Relaxed structures: CaAuGa

Shear strain was applied to CaAuGa between [001] and [100]. The strain is the decrease of the right angle between them, in hundredths of a radian. Only the atoms relaxed in the strained cells.

CaAuGa (Pnma), relaxed in r2SCAN (VASP):
{"group": "Pnma", "cell": {"a": 7.307, "b": 4.544, "c": 7.673}, "sites": [["Au", "4c", 0.2053, 0.75, 0.5933], ["Ca", "4c", 0.006, 0.25, 0.7999], ["Ga", "4c", 0.181, 0.25, 0.4206]]}

CaAuGa (Pnma), relaxed in PBEsol (VASP):
{"group": "Pnma", "cell": {"a": 7.213, "b": 4.521, "c": 7.619}, "sites": [["Au", "4c", 0.2046, 0.75, 0.5952], ["Ca", "4c", 0.0065, 0.25, 0.8023], ["Ga", "4c", 0.1782, 0.25, 0.4212]]}

CaAuGa (Pnma), +1.8% shear strain between [001] and [100], relaxed in r2SCAN (VASP):
{"group": "P2_1/m", "cell": {"a": 7.307, "b": 4.544, "c": 7.674, "beta": 91.03}, "sites": [["Au", "2e", 0.2051, 0.25, 0.4061], ["Au", "2e", 0.2945, 0.75, 0.9077], ["Ca", "2e", 0.0059, 0.75, 0.1998], ["Ca", "2e", 0.4938, 0.25, 0.7006], ["Ga", "2e", 0.1813, 0.75, 0.579], ["Ga", "2e", 0.3187, 0.25, 0.08]]}

CaAuGa (Pnma), +1.8% shear strain between [001] and [100], relaxed in PBEsol (VASP):
{"group": "P2_1/m", "cell": {"a": 7.213, "b": 4.522, "c": 7.62, "beta": 91.03}, "sites": [["Au", "2e", 0.2043, 0.25, 0.4038], ["Au", "2e", 0.2952, 0.75, 0.9058], ["Ca", "2e", 0.0062, 0.75, 0.1973], ["Ca", "2e", 0.4932, 0.25, 0.6981], ["Ga", "2e", 0.1781, 0.75, 0.5783], ["Ga", "2e", 0.3219, 0.25, 0.0794]]}

CaAuGa (Pnma), +3.6% shear strain between [001] and [100], relaxed in r2SCAN (VASP):
{"group": "P2_1/m", "cell": {"a": 7.307, "b": 4.544, "c": 7.674, "beta": 92.06}, "sites": [["Au", "2e", 0.2048, 0.25, 0.4052], ["Au", "2e", 0.2944, 0.75, 0.9086], ["Ca", "2e", 0.0058, 0.75, 0.1993], ["Ca", "2e", 0.4936, 0.25, 0.7009], ["Ga", "2e", 0.1813, 0.75, 0.5786], ["Ga", "2e", 0.319, 0.25, 0.0806]]}

CaAuGa (Pnma), +3.6% shear strain between [001] and [100], relaxed in PBEsol (VASP):
{"group": "P2_1/m", "cell": {"a": 7.214, "b": 4.522, "c": 7.62, "beta": 92.06}, "sites": [["Au", "2e", 0.2039, 0.25, 0.4028], ["Au", "2e", 0.295, 0.75, 0.9069], ["Ca", "2e", 0.006, 0.75, 0.1968], ["Ca", "2e", 0.4929, 0.25, 0.6984], ["Ga", "2e", 0.1782, 0.75, 0.5778], ["Ga", "2e", 0.3221, 0.25, 0.0802]]}

CaAuGa (Pnma), +5.4% shear strain between [001] and [100], relaxed in r2SCAN (VASP):
{"group": "P2_1/m", "cell": {"a": 7.309, "b": 4.544, "c": 7.676, "beta": 93.09}, "sites": [["Au", "2e", 0.2042, 0.25, 0.4044], ["Au", "2e", 0.2944, 0.75, 0.9094], ["Ca", "2e", 0.0057, 0.75, 0.1987], ["Ca", "2e", 0.4932, 0.25, 0.701], ["Ga", "2e", 0.1814, 0.75, 0.5782], ["Ga", "2e", 0.3192, 0.25, 0.0815]]}

CaAuGa (Pnma), +5.4% shear strain between [001] and [100], relaxed in PBEsol (VASP):
{"group": "P2_1/m", "cell": {"a": 7.216, "b": 4.522, "c": 7.622, "beta": 93.09}, "sites": [["Au", "2e", 0.2034, 0.25, 0.4019], ["Au", "2e", 0.2949, 0.75, 0.908], ["Ca", "2e", 0.0059, 0.75, 0.1962], ["Ca", "2e", 0.4925, 0.25, 0.6986], ["Ga", "2e", 0.1783, 0.75, 0.5775], ["Ga", "2e", 0.3224, 0.25, 0.0812]]}
